Hg4Ag2Pd3 (Fmm2)

Hg4Ag2Pd3 was modelled from Au4Ag5 (I4/mmm) by replacing Au by Hg, then replacing 60% of the Ag by Pd in an ordered pattern.

VASP relaxed the cell in r2SCAN, with PBE PAW potentials (Pd, Ag, Hg), a 450 eV cutoff, Gaussian smearing of 0.1 eV. A copy was also relaxed with PBEsol (VASP) and the machine-learned potential MACE-MPA-0.

Computing times, on virtual CPUs of a shared Intel Xeon server
Method | k-points | One run
r2SCAN (VASP) | 9×9×9 | not given
r2SCAN (GPAW) | 9×9×9 | 22 min on 8 CPUs
PBEsol (VASP) | 9×9×9 | not given
OFR2 (VASP) | 9×9×9 | not given
MACE-MPA-0 | n/a | under 1 s on 1 CPU
One run is the wall time to compute the 9-atom cell from scratch, at fixed geometry with those k-points, plus any analysis of its bands, orbitals and charges, which differs between methods.

The density of states is a broadened average over interpolated bands, and can be 20% or more from the value at the Fermi level itself.

Orthorhombic, Fmm2 (No. 42), with a = 4.186 Å, b = 12.725 Å, c = 12.364 Å
Ag 4a (0, 0, 0.0008), 4a (0, 0, 0.6626)
Pd 8c (0, 0.1656, 0.5000), 4a (0, 0, 0.3307)
Hg 8c (0, 0.3418, 0.3449), 8c (0, 0.1623, 0.1581)

Property | Method and value
Formation energy (eV/atom) | r2SCAN gives −0.083, PBEsol gives −0.109, MACE-MPA-0 gives −0.064
Volume per atom (Å³) | r2SCAN gives 18.29, PBEsol gives 17.56, MACE-MPA-0 gives 18.74
Bulk modulus (GPa) | MACE-MPA-0 gives 82
Density of states within 0.4 eV of E_F (states/eV per atom) | r2SCAN gives 0.32, PBEsol gives 0.33

It has no band gap in r2SCAN.

At 0 K, MACE-MPA-0 finds no imaginary vibration in a supercell of 72 atoms. Its r2SCAN energy of mixing from Hg4Ag5 and Hg4Pd5 in the I4/mmm structure is −22 meV/atom.